Relaxed structures: Pt

The amount of Nb in Pt was varied, by putting it in place of one Pt atom in cells of 27, 16 and 8 atoms. In each cell the atoms and the lattice relaxed.

Pt (Fm-3m), relaxed in MS1 (VASP):
{"group": "Fm-3m", "cell": {"a": 3.896}, "sites": [["Pt", "4a", 0, 0, 0]]}

Pt (Fm-3m), relaxed in MS2 (GPAW):
{"group": "Fm-3m", "cell": {"a": 3.908}, "sites": [["Pt", "4a", 0, 0, 0]]}

Pt (Fm-3m), relaxed in HSE12s (our DFT code):
{"group": "Fm-3m", "cell": {"a": 3.918}, "sites": [["Pt", "4a", 0, 0, 0]]}

Nb substituting for Pt in Pt (Fm-3m), 3.7% Nb, relaxed in r2SCAN (our DFT code):
{"group": "Fm-3m", "cell": {"a": 11.835}, "sites": [["Nb", "4a", 0, 0, 0], ["Pt", "24e", 0, 0, 0.3338], ["Pt", "32f", 0.1668, 0.1668, 0.3332], ["Pt", "48h", 0, 0.1646, 0.1646]]}

Nb substituting for Pt in Pt (Fm-3m), 3.7% Nb, relaxed in PBEsol (our DFT code):
{"group": "Fm-3m", "cell": {"a": 11.768}, "sites": [["Nb", "4a", 0, 0, 0], ["Pt", "24e", 0, 0, 0.3337], ["Pt", "32f", 0.1667, 0.1667, 0.3333], ["Pt", "48h", 0, 0.1648, 0.1648]]}

Nb substituting for Pt in Pt (Fm-3m), 3.7% Nb, relaxed in MS1 (VASP):
{"group": "Fm-3m", "cell": {"a": 11.707}, "sites": [["Nb", "4a", 0, 0, 0], ["Pt", "24e", 0, 0, 0.3338], ["Pt", "32f", 0.1667, 0.1667, 0.3333], ["Pt", "48h", 0, 0.1649, 0.1649]]}

Nb substituting for Pt in Pt (Fm-3m), 3.7% Nb, relaxed in HSE06 (our DFT code):
{"group": "Fm-3m", "cell": {"a": 11.795}, "sites": [["Nb", "4a", 0, 0, 0], ["Pt", "24e", 0, 0, 0.334], ["Pt", "32f", 0.1667, 0.1667, 0.3333], ["Pt", "48h", 0, 0.1644, 0.1644]]}

Nb substituting for Pt in Pt (Fm-3m), 6.25% Nb, relaxed in r2SCAN (our DFT code):
{"group": "Im-3m", "cell": {"a": 7.894}, "sites": [["Nb", "2a", 0, 0, 0], ["Pt", "6b", 0, 0, 0.5], ["Pt", "24h", 0, 0.2477, 0.2477]]}

Nb substituting for Pt in Pt (Fm-3m), 6.25% Nb, relaxed in PBEsol (our DFT code):
{"group": "Im-3m", "cell": {"a": 7.849}, "sites": [["Nb", "2a", 0, 0, 0], ["Pt", "6b", 0, 0, 0.5], ["Pt", "24h", 0, 0.2479, 0.2479]]}

Nb substituting for Pt in Pt (Fm-3m), 6.25% Nb, relaxed in MS1 (VASP):
{"group": "Im-3m", "cell": {"a": 7.811}, "sites": [["Nb", "2a", 0, 0, 0], ["Pt", "6b", 0, 0, 0.5], ["Pt", "24h", 0, 0.2482, 0.2482]]}

Nb substituting for Pt in Pt (Fm-3m), 6.25% Nb, relaxed in HSE06 (our DFT code):
{"group": "Im-3m", "cell": {"a": 7.866}, "sites": [["Nb", "2a", 0, 0, 0], ["Pt", "6b", 0, 0, 0.5], ["Pt", "24h", 0, 0.2475, 0.2475]]}

Nb substituting for Pt in Pt (Fm-3m), 12.5% Nb, relaxed in r2SCAN (our DFT code):
{"group": "Fm-3m", "cell": {"a": 7.915}, "sites": [["Nb", "4a", 0, 0, 0], ["Pt", "4b", 0, 0, 0.5], ["Pt", "24d", 0, 0.25, 0.25]]}

Nb substituting for Pt in Pt (Fm-3m), 12.5% Nb, relaxed in PBEsol (our DFT code):
{"group": "Fm-3m", "cell": {"a": 7.871}, "sites": [["Nb", "4a", 0, 0, 0], ["Pt", "4b", 0, 0, 0.5], ["Pt", "24d", 0, 0.25, 0.25]]}

Nb substituting for Pt in Pt (Fm-3m), 12.5% Nb, relaxed in LDA (GPAW):
{"group": "Fm-3m", "cell": {"a": 7.81}, "sites": [["Nb", "4a", 0, 0, 0], ["Pt", "4b", 0, 0, 0.5], ["Pt", "24d", 0, 0.25, 0.25]]}

Nb substituting for Pt in Pt (Fm-3m), 12.5% Nb, relaxed in MS1 (VASP):
{"group": "Fm-3m", "cell": {"a": 7.839}, "sites": [["Nb", "4a", 0, 0, 0], ["Pt", "4b", 0, 0, 0.5], ["Pt", "24d", 0, 0.25, 0.25]]}

Nb substituting for Pt in Pt (Fm-3m), 12.5% Nb, relaxed in MS2 (GPAW):
{"group": "Fm-3m", "cell": {"a": 7.855}, "sites": [["Nb", "4a", 0, 0, 0], ["Pt", "4b", 0, 0, 0.5], ["Pt", "24d", 0, 0.25, 0.25]]}

Nb substituting for Pt in Pt (Fm-3m), 12.5% Nb, relaxed in HSE06 (our DFT code):
{"group": "Fm-3m", "cell": {"a": 7.888}, "sites": [["Nb", "4a", 0, 0, 0], ["Pt", "4b", 0, 0, 0.5], ["Pt", "24d", 0, 0.25, 0.25]]}

Nb substituting for Pt in Pt (Fm-3m), 12.5% Nb, relaxed in HSE12s (our DFT code):
{"group": "Fm-3m", "cell": {"a": 7.873}, "sites": [["Nb", "4a", 0, 0, 0], ["Pt", "4b", 0, 0, 0.5], ["Pt", "24d", 0, 0.25, 0.25]]}
